Relaxed structures: Pt3Ag

One point defect at a time was put into Pt3Ag: Pt vacancy (next to 3 Ag and 9 Pt); N interstitial; C interstitial. The perfect cell has 36 atoms. Its lattice was held, and the atoms relaxed.

A neutral Pt vacancy (next to 3 Ag and 9 Pt) in Pt3Ag (P-6m2), 36-atom cell, relaxed in r2SCAN:
{"group": "P3m1", "cell": {"a": 8.283, "c": 9.502}, "sites": [["Ag", "3d", 0.1107, 0.2213, 0.4952], ["Ag", "3d", 0.1107, 0.5553, 0.4983], ["Ag", "3d", 0.4433, 0.2216, 0.4982], ["Pt", "1a", 0, 0, 0.7549], ["Pt", "1b", "1/3", "2/3", 0.2457], ["Pt", "1b", "1/3", "2/3", 0.7539], ["Pt", "1c", "2/3", "1/3", 0.2469], ["Pt", "1c", "2/3", "1/3", 0.7509], ["Pt", "3d", 0.22, 0.11, 0.0076], ["Pt", "3d", 0.2213, 0.4427, 0.0023], ["Pt", "3d", 0.5557, 0.1115, 0.0004], ["Pt", "6e", 0.0002, 0.3327, 0.7524], ["Pt", "6e", 0.0004, 0.3284, 0.2465]]}

A neutral Pt vacancy (next to 3 Ag and 9 Pt) in Pt3Ag (P-6m2), 36-atom cell, relaxed in PBEsol:
{"group": "P3m1", "cell": {"a": 8.248, "c": 9.382}, "sites": [["Ag", "3d", 0.1106, 0.2213, 0.4954], ["Ag", "3d", 0.1107, 0.5553, 0.4987], ["Ag", "3d", 0.4432, 0.2216, 0.4984], ["Pt", "1a", 0, 0, 0.7542], ["Pt", "1b", "1/3", "2/3", 0.2465], ["Pt", "1b", "1/3", "2/3", 0.7542], ["Pt", "1c", "2/3", "1/3", 0.2474], ["Pt", "1c", "2/3", "1/3", 0.7509], ["Pt", "3d", 0.2199, 0.1099, 0.0068], ["Pt", "3d", 0.2213, 0.4426, 0.0022], ["Pt", "3d", 0.5557, 0.1113, 0.0003], ["Pt", "6e", 0.0001, 0.3326, 0.7523], ["Pt", "6e", 0.0002, 0.3287, 0.2466]]}

A neutral N interstitial in Pt3Ag (P-6m2), 36-atom cell, relaxed in r2SCAN:
{"group": "P3m1", "cell": {"a": 8.283, "c": 9.502}, "sites": [["Ag", "1a", 0, 0, 0.4972], ["Ag", "1b", "1/3", "2/3", 0.496], ["Ag", "1c", "2/3", "1/3", 0.4947], ["Ag", "6e", 0.0008, 0.3347, 0.4945], ["N", "1a", 0, 0, 0.8771], ["Pt", "3d", 0.1093, 0.5546, 0.9962], ["Pt", "3d", 0.1157, 0.2315, 0.0054], ["Pt", "3d", 0.2221, 0.1111, 0.25], ["Pt", "3d", 0.2228, 0.4456, 0.2439], ["Pt", "3d", 0.2239, 0.4477, 0.7472], ["Pt", "3d", 0.2328, 0.1164, 0.7421], ["Pt", "3d", 0.4477, 0.2238, 0.9982], ["Pt", "3d", 0.5555, 0.1109, 0.7458], ["Pt", "3d", 0.5557, 0.1114, 0.2444]]}

A neutral N interstitial in Pt3Ag (P-6m2), 36-atom cell, relaxed in PBEsol:
{"group": "P3m1", "cell": {"a": 8.248, "c": 9.382}, "sites": [["Ag", "1a", 0, 0, 0.4962], ["Ag", "1b", "1/3", "2/3", 0.4969], ["Ag", "1c", "2/3", "1/3", 0.4952], ["Ag", "6e", 0.0008, 0.3347, 0.4946], ["N", "1a", 0, 0, 0.8755], ["Pt", "3d", 0.1096, 0.5548, 0.9967], ["Pt", "3d", 0.1159, 0.2318, 0.0047], ["Pt", "3d", 0.2223, 0.1111, 0.249], ["Pt", "3d", 0.2228, 0.4457, 0.245], ["Pt", "3d", 0.2237, 0.4475, 0.7477], ["Pt", "3d", 0.2324, 0.1162, 0.7417], ["Pt", "3d", 0.4475, 0.2237, 0.9979], ["Pt", "3d", 0.5554, 0.1109, 0.7462], ["Pt", "3d", 0.5557, 0.1115, 0.2446]]}

A neutral C interstitial in Pt3Ag (P-6m2), 36-atom cell, relaxed in r2SCAN:
{"group": "P3m1", "cell": {"a": 8.283, "c": 9.502}, "sites": [["Ag", "1a", 0, 0, 0.4969], ["Ag", "1b", "1/3", "2/3", 0.4944], ["Ag", "1c", "2/3", "1/3", 0.497], ["Ag", "6e", 0.334, 0.0013, 0.495], ["C", "1b", "1/3", "2/3", 0.871], ["Pt", "3d", 0.1045, 0.5523, 0.0017], ["Pt", "3d", 0.1093, 0.2186, 0.9988], ["Pt", "3d", 0.2181, 0.4363, 0.7415], ["Pt", "3d", 0.2221, 0.4443, 0.2482], ["Pt", "3d", 0.2223, 0.1112, 0.2453], ["Pt", "3d", 0.2229, 0.1114, 0.7482], ["Pt", "3d", 0.443, 0.2215, 0.9973], ["Pt", "3d", 0.5562, 0.1124, 0.2456], ["Pt", "3d", 0.5575, 0.115, 0.7477]]}

A neutral C interstitial in Pt3Ag (P-6m2), 36-atom cell, relaxed in PBEsol:
{"group": "P3m1", "cell": {"a": 8.248, "c": 9.382}, "sites": [["Ag", "1a", 0, 0, 0.4971], ["Ag", "1b", "1/3", "2/3", 0.4939], ["Ag", "1c", "2/3", "1/3", 0.4977], ["Ag", "6e", 0.334, 0.0014, 0.495], ["C", "1b", "1/3", "2/3", 0.8703], ["Pt", "3d", 0.104, 0.552, 0.0016], ["Pt", "3d", 0.1094, 0.2188, 0.9985], ["Pt", "3d", 0.218, 0.4361, 0.7411], ["Pt", "3d", 0.2221, 0.4441, 0.2476], ["Pt", "3d", 0.2222, 0.1111, 0.2455], ["Pt", "3d", 0.2229, 0.1115, 0.7482], ["Pt", "3d", 0.4432, 0.2216, 0.9976], ["Pt", "3d", 0.5562, 0.1125, 0.2463], ["Pt", "3d", 0.5573, 0.1146, 0.748]]}
